Computed properties of Hg2Zn4Se3Te3 (P3m1)

The starting structure is that of ZnTe (P6_3mc), with 1/3 of the Zn replaced by Hg and 1/2 of the Te replaced by Se in one ordered arrangement.

Structure relaxed by PBEsol in a DFT program. Also run on that structure: the hybrid HSE06. Relaxed separately: the machine-learned potential SevenNet-l3i5.

Computing times, on virtual CPUs of a shared Intel Xeon (Granite Rapids) server
Method | k-points | One run
PBEsol | 8×8×1 | 2.4 min on 1 CPU
r2SCAN | 8×8×1 | 77 s on 1 CPU
HSE06 | 4×4×1 | 1.8 min on 6 CPUs
SevenNet-l3i5 | n/a | under 1 s on 1 CPU
One run is the wall time to compute the 12-atom cell from scratch, at fixed geometry with those k-points, plus any analysis of its bands, orbitals and charges, which differs between methods.

Spin-orbit coupling is left out of the properties listed below, though the crystal holds Hg and Te.

Band gap (eV): PBEsol gives 0.00, HSE06 gives 0.28
Formation energy (eV/atom): PBEsol gives −0.375, SevenNet-l3i5 gives −0.419
Volume per atom (Å³): PBEsol gives 27.15, SevenNet-l3i5 gives 28.89
Bulk modulus (GPa): PBEsol gives 51, SevenNet-l3i5 gives 42

It has no band gap in PBEsol.

At 0 K, PBEsol finds no imaginary vibration at the zone centre, though SevenNet-l3i5 finds a vibration that is very soft or unstable.

{"space_group": "P3m1 (No. 156)", "abc_angstrom": [4.233, 4.233, 20.998], "angles": [90, 90, 120], "sites": [["Zn", "1b", 0.3333, 0.6667, 0.9806], ["Zn", "1b", 0.3333, 0.6667, 0.3411], ["Zn", "1b", 0.3333, 0.6667, 0.6813], ["Zn", "1a", 0, 0, 0.8313], ["Se", "1b", 0.3333, 0.6667, 0.4569], ["Se", "1b", 0.3333, 0.6667, 0.7977], ["Se", "1a", 0, 0, 0.948], ["Te", "1b", 0.3333, 0.6667, 0.1059], ["Te", "1a", 0, 0, 0.2978], ["Te", "1a", 0, 0, 0.6375], ["Hg", "1a", 0, 0, 0.1668], ["Hg", "1a", 0, 0, 0.5051]]}